Co2NiSn3 (C2/m)

This crystal was built from Co2NiAl3 (C2/m; itself made from Al by substitution) by replacing Al by Sn.

The geometry is from PBEsol (our DFT code, 420 eV cutoff) under symmetry constraints. Values from BEEF-vdW (VASP) follow a separate relaxation.

Computing times, on virtual CPUs of a shared AMD EPYC server
Method | k-points | One run
PBEsol (our DFT code) | 11×11×8 | 91 s on 1 CPU
BEEF-vdW (VASP) | 11×11×8 | not given
One run is the wall time to compute the 6-atom cell from scratch, at fixed geometry with those k-points, plus any analysis of its bands, orbitals and charges, which differs between methods.

The cell's proportions changed by 46% as it relaxed. The properties listed below are for a state with no moment on Co or Ni. BEEF-vdW is a GGA with nonlocal correlation for dispersion forces, fitted with surface chemistry in mind. The density of states is a broadened average over interpolated bands, and can be 20% or more from the value at the Fermi level itself.

Monoclinic, C2/m (No. 12), with a = 8.915 Å, b = 3.984 Å, c = 5.362 Å, β = 93.6°
Sn 4i (0.300, 0, 0.296), 2a (0, 0, 0)
Co 4i (0.590, 0, 0.249)
Ni 2c (0, 0, 1/2)

Formation energy (eV/atom): PBEsol gives 0.016, BEEF-vdW gives 0.097
Volume per atom (Å³): PBEsol gives 15.84, BEEF-vdW gives 16.91
Bulk modulus (GPa): PBEsol gives 106
Density of states at E_F (states/eV per atom): PBEsol gives 0.68, BEEF-vdW gives 0.72
Shear modulus (GPa): PBEsol gives 32
Debye temperature from elasticity (K): PBEsol gives 248
Highest phonon at Γ (cm⁻¹): PBEsol gives 272

It has no band gap in PBEsol, and the states at the Fermi level are mainly Co d and Ni d. r2SCAN in our DFT code has no result, as it relaxes the crystal to another structure. The hybrid HSE06 in our DFT code has no result, as it relaxes the crystal to another structure.

At 0 K, PBEsol finds it unstable, with imaginary vibration at the zone centre (down to 49i cm⁻¹).